Crystal record: In3Ga2Bi5 (R3m)

This crystal was derived from In3Ga2Sb5 (R3m; itself made from InSb by substitution) by replacing Sb by Bi.

r2SCAN: meta-GGA DFT (our DFT code), gave the structure
PBEsol: plane-wave DFT (our DFT code), relaxed for itself
PET-OMAD-S: machine-learned potential, relaxed for itself

Computing times, on virtual CPUs of a shared Intel Xeon server
Method | k-points | One run
r2SCAN (our DFT code) | 8×8×8 | 2.8 min on 4 CPUs
PBEsol (our DFT code) | 8×8×8 | 2.9 min on 2 CPUs
MVS (VASP) | 8×8×8 | not given
r2SCAN+SOC (our DFT code) | 8×8×8 | 6.7 min on 8 CPUs
HSE06 (our DFT code) | 8×8×8 | 4.4 min on 16 CPUs
PET-OMAD-S | n/a | 1 s on 1 CPU
One run is the wall time to compute the 10-atom cell from scratch, at fixed geometry with those k-points, plus any analysis of its bands, orbitals and charges, which differs between methods.

The density of states is a broadened average over interpolated bands, and can be 20% or more from the value at the Fermi level itself.

The crystal is trigonal (R3m). Its primitive cell in extended XYZ format, in Å:
10
Lattice="2.3333 4.0413 0 -2.3333 4.0413 0 0 -2.6942 19.0703" pbc="T T T"
Ga 0 0 0.124
Ga 0 2.694 3.712
In 0 2.694 15.394
In 0 0 11.429
In 0 5.388 7.465
Bi 0 5.388 16.438
Bi 0 2.694 12.478
Bi 0 0 8.517
Bi 0 5.388 4.542
Bi 0 2.694 0.95

Property | Method and value
Formation energy (eV/atom) | r2SCAN gives −0.041, PBEsol gives 0.069, PET-OMAD-S gives 0.066
Volume per atom (Å³) | r2SCAN gives 35.96, PBEsol gives 35.45, PET-OMAD-S gives 35.41
Bulk modulus (GPa) | PET-OMAD-S gives 36
Density of states at E_F (states/eV per atom) | r2SCAN gives 0.08, PBEsol gives 0.13
Highest phonon at Γ (cm⁻¹) | r2SCAN gives 180, PBEsol gives 174, PET-OMAD-S gives 166

It has no band gap in r2SCAN, and the states at the Fermi level are mainly Bi p. It has none in HSE06 either.

At 0 K, r2SCAN finds no imaginary vibration at the zone centre.